Monoclinic Ga3SiCPN2 from first principles

This crystal was derived from Ga3SiCN3 (Pm) by replacing 33.3% of the N by P in an ordered pattern.

r2SCAN: meta-GGA DFT (VASP), gave the structure
HSE06: hybrid DFT (VASP), at the r2SCAN geometry
PBEsol: plane-wave DFT (VASP), relaxed for itself

Computing times, on virtual CPUs of a shared Intel Xeon server
Method | k-points | One run
r2SCAN (VASP) | 5×8×4 | not given
PBEsol (VASP) | 5×8×4 | not given
GLLB-SC (GPAW) | 5×8×4 | 1.7 min on 2 CPUs
MS-B86bl (VASP) | 5×8×4 | not given
B3LYP (VASP) | 3×4×3 | not given
HSE06 (VASP) | 3×4×3 | not given
RPA@r2SCAN (VASP) | n/a | not given
One run is the wall time to compute the 8-atom cell from scratch, at fixed geometry with those k-points, plus any analysis of its bands, orbitals and charges, which differs between methods. The RPA's time for a cell covers about twenty starts of its program, on the primitive cell and several k-meshes, which count as one run.

The formation energy's elemental references include diamond-cubic C and orthorhombic P.

Monoclinic, Pm (No. 6), with a = 5.407 Å, b = 3.314 Å, c = 5.774 Å, β = 90.7°
C 1a (0.113, 0, 0.362)
P 1a (0.624, 0, 0.000)
N 1b (0.656, 1/2, 0.496), 1b (0.116, 1/2, 0.796)
Si 1b (0.992, 1/2, 0.502)
Ga 1a (0.045, 0, 0.998), 1a (0.491, 0, 0.366), 1b (0.478, 1/2, 0.788)

At 0 K, PBEsol finds no imaginary vibration at the zone centre. Its r2SCAN energy of mixing from Ga3SiCN3 and Ga3SiCP3 in the Pm structure is +153 meV/atom. The RPA's numerical error is about 5 meV per atom in a crystal with a clear gap and 15 in one without, or at times three times that, so it doesn't resolve smaller differences. In RPA@r2SCAN (VASP), at the r2SCAN geometry, this crystal's formation energy from the elements is −0.316 eV/atom, and its energy of mixing from Ga3SiCN3 and Ga3SiCP3 in the Pm structure is 149.1 meV/atom.

Method | Band gap (eV) | Formation energy (eV/atom) | Volume per atom (Å³) | Bulk modulus (GPa)
r2SCAN | 0.87 | −0.334 | 12.93 | 158
HSE06 | 1.48 | n/a | n/a | n/a
PBEsol | 0.44 | −0.277 | 12.86 | 153

In r2SCAN the gap is direct; the conduction edge is mainly Ga s and N s. The hybrid B3LYP in the program VASP disagrees on the band gap, giving 1.93 eV. MS-B86bl in the program VASP disagrees on the formation energy, giving −0.136 eV/atom.